Orthorhombic BaSrPd2Si2Ge4 from first principles

BaSrPd2Si2Ge4 was modelled from BaPdSiGe2 (I4mm) by replacing 50% of the Ba by Sr in an ordered pattern.

Our DFT code relaxed the cell in r2SCAN, with our DFT code's soft PAW datasets, plane waves to 500 eV, Gaussian smearing of 0.1 eV. That geometry also served for the hybrid HSE12+SOC (our DFT code). A copy was also relaxed with PBEsol (our DFT code) and the machine-learned potential SevenNet-0.

Computing times, on virtual CPUs of a shared AMD EPYC server
Method | k-points | One run
r2SCAN (our DFT code) | 6×6×5 | 2.2 min on 1 CPU
r2SCAN (GPAW) | 6×6×5 | not given
PBEsol (our DFT code) | 6×6×5 | 64 s on 1 CPU
TPSS (VASP) | 6×6×5 | not given
HSE06 (our DFT code) | 6×6×5 | 2.5 min on 6 CPUs
HSE12+SOC (our DFT code) | 6×6×5 | 12 min on 16 CPUs
SevenNet-0 | n/a | under 1 s on 1 CPU
One run is the wall time to compute the 10-atom cell from scratch, at fixed geometry with those k-points, plus any analysis of its bands, orbitals and charges, which differs between methods.

HSE12+SOC tends to make a metal's bands too wide and its moments too large, so a GGA is often nearer to measurement. HSE12 is a refit of the screened hybrid HSE06, with more exact exchange. The density of states is a broadened average over interpolated bands, and can be 20% or more from the value at the Fermi level itself.

Property | r2SCAN | PBEsol | HSE12+SOC | SevenNet-0
Formation energy (eV/atom) | −0.546 | −0.611 | n/a | −0.560
Volume per atom (Å³) | 20.49 | 19.95 | n/a | 20.88
Bulk modulus (GPa) | n/a | 86 | n/a | 74
Density of states within 0.4 eV of E_F (states/eV per atom) | 0.34 | 0.35 | 0.29 | n/a
Shear modulus (GPa) | n/a | 42 | n/a | 16
Debye temperature from elasticity (K) | n/a | 311 | n/a | 195

It has no band gap in r2SCAN. It has none in HSE06 or HSE12+SOC either.

At 0 K, PBEsol finds no imaginary vibration at the zone centre.

The crystal is orthorhombic (Amm2). Its primitive cell in fractional coordinates:
a, b, c = 5.976, 5.976, 6.362 Å; α, β, γ = 90°, 90°, 64.42°
Si 0.395 0.395 0
Si 0.8917 0.8917 0.5
Ge 0.5012 0.0077 0.7546
Ge 0.0077 0.5012 0.2454
Ge 0.0077 0.5012 0.7546
Ge 0.5012 0.0077 0.2454
Pd 0.1356 0.1356 0.5
Pd 0.6378 0.6378 0
Sr 0.9994 0.9994 0
Ba 0.5021 0.5021 0.5